Relaxed structures: CsAg3Se2

In CsAg3Se2, every Cs atom was replaced by K or Rb. Each began in the structure of CsAg3Se2, and the atoms and the lattice relaxed within its symmetry.

CsAg3Se2 (P-3m1), relaxed in PBEsol:
{"group": "P-3m1", "cell": {"a": 5.853, "c": 6.514}, "sites": [["Ag", "3f", 0, 0.5, 0.5], ["Cs", "1a", 0, 0, 0], ["Se", "2d", "1/3", "2/3", 0.221]]}

KAg3Se2 (P-3m1), relaxed in PBEsol:
{"group": "P-3m1", "cell": {"a": 5.758, "c": 5.904}, "sites": [["Ag", "3f", 0, 0.5, 0.5], ["K", "1a", 0, 0, 0], ["Se", "2d", "1/3", "2/3", 0.1864]]}

RbAg3Se2 (P-3m1), held on the lattice of CsAg3Se2, relaxed in r2SCAN:
{"group": "P-3m1", "cell": {"a": 5.927, "c": 6.687}, "sites": [["Ag", "3f", 0, 0.5, 0.5], ["Rb", "1a", 0, 0, 0], ["Se", "2d", "1/3", "2/3", 0.2243]]}

RbAg3Se2 (P-3m1), held on the lattice of CsAg3Se2, relaxed in PBEsol:
{"group": "P-3m1", "cell": {"a": 5.853, "c": 6.514}, "sites": [["Ag", "3f", 0, 0.5, 0.5], ["Rb", "1a", 0, 0, 0], ["Se", "2d", "1/3", "2/3", 0.2194]]}
